Relaxed structures: Bi3SbSe2Te4

In a sheet of Bi3SbSe2Te4, a fraction x of the Se atoms was replaced by S. Every composition used one cell of 10 atoms with 2 of these sites, and the atoms and the in-plane lattice relaxed.

A sheet of Bi3SbSe2Te4, relaxed in PBEsol (VASP):
10
Lattice="7.3472 0 0 0 4.2328 0 0 0 20.3638" pbc="T T F"
Te 6.177 2.116 6.477
Se 2.383 0 6.648
Sb 1.288 2.116 8.122
Bi 4.806 0 8.187
Te 0.02 0 10.054
Se 3.664 2.116 10.093
Bi 2.517 0 12.019
Bi 6.074 2.116 12.07
Te 1.234 2.116 13.76
Te 4.898 0 13.894

A sheet of Bi3SbSeSTe4, relaxed in PBEsol (VASP):
10
Lattice="7.3099 0 0 0 4.21 0 0 0 20.4389" pbc="T T F"
Te 6.151 2.105 6.473
S 2.368 0 6.841
Sb 1.311 2.105 8.137
Bi 4.763 0 8.176
Te 0.017 0 10.058
Se 3.647 2.105 10.114
Bi 2.5 0 12.039
Bi 6.043 2.105 12.099
Te 1.226 2.105 13.797
Te 4.87 0 13.93

A sheet of Bi3SbS2Te4, relaxed in PBEsol (VASP):
10
Lattice="7.2675 0 0 0 4.1871 0 0 0 20.3535" pbc="T T F"
Te 6.087 2.094 6.507
S 2.357 0 6.804
Sb 1.312 2.094 8.119
Bi 4.692 0 8.223
Te 0.02 0 10.026
S 3.625 2.094 10.061
Bi 2.535 0 11.903
Bi 5.988 2.094 12.041
Te 1.249 2.094 13.665
Te 4.838 0 13.891
